FrRbK2OI2 (I4mm)

This crystal was derived from CsRbK2OI2 (I4mm) by replacing Cs by Fr.

r2SCAN: meta-GGA DFT (our DFT code), gave the structure
HSE06: hybrid DFT (VASP), relaxed for itself
PBEsol: plane-wave DFT (our DFT code), relaxed for itself

Computing times, on virtual CPUs of a shared AMD EPYC server
Method | k-points | One run
r2SCAN (our DFT code) | 5×5×5 | 72 s on 1 CPU
PBEsol (our DFT code) | 5×5×5 | 49 s on 1 CPU
r2SCAN+D3(BJ) (our DFT code) | 5×5×5 | 37 s on 1 CPU
DD-RSH-CAM (our DFT code) | 3×3×3 | 75 s on 2 CPUs
HSE06 (VASP) | 3×3×3 | not given
One run is the wall time to compute the 7-atom cell from scratch, at fixed geometry with those k-points, plus any analysis of its bands, orbitals and charges, which differs between methods. One run of DD-RSH-CAM (our DFT code) leaves out the run for its permittivity. Semilocal runs correct the energies, forces and stresses of HSE06 (VASP) for a coarse k-mesh, and a single run's time leaves them out.

Spin-orbit coupling is left out of the properties listed below, though the crystal holds I. The formation energy's elemental references include the I2 molecule. The HSE06 k-mesh is coarse, which can put its gap about 0.05 eV off.

data_FrRbK2OI2
_symmetry_space_group_name_H-M 'I4mm'
_symmetry_Int_Tables_number 107
_cell_length_a 5.464
_cell_length_b 5.464
_cell_length_c 18.679
_cell_angle_alpha 90
_cell_angle_beta 90
_cell_angle_gamma 90
loop_
_atom_site_label
_atom_site_fract_x
_atom_site_fract_y
_atom_site_fract_z
O1 0 0 0.8468
K1 0 0.5 0.3483
Rb1 0 0 0.7036
I1 0 0 0.4846
I2 0 0 0.2171
Fr1 0 0 0.9991

Band gap (eV): r2SCAN gives 1.66, HSE06 gives 2.37, PBEsol gives 1.30
Formation energy (eV/atom): r2SCAN gives −1.567, HSE06 gives −1.413, PBEsol gives −1.417
Volume per atom (Å³): r2SCAN gives 39.83, HSE06 gives 40.51, PBEsol gives 38.37
Mean static permittivity: r2SCAN gives 6.5, PBEsol gives 7.2
Bulk modulus (GPa): PBEsol gives 13
Harmonic-mean electron mass (m_e): r2SCAN gives 0.340, HSE06 gives 0.340, PBEsol gives 0.308

In r2SCAN the gap is direct; the valence edge is mainly O p. The hybrid DD-RSH-CAM in our DFT code disagrees on the band gap, giving 4.12 eV.

At 0 K, r2SCAN finds no imaginary vibration at the zone centre.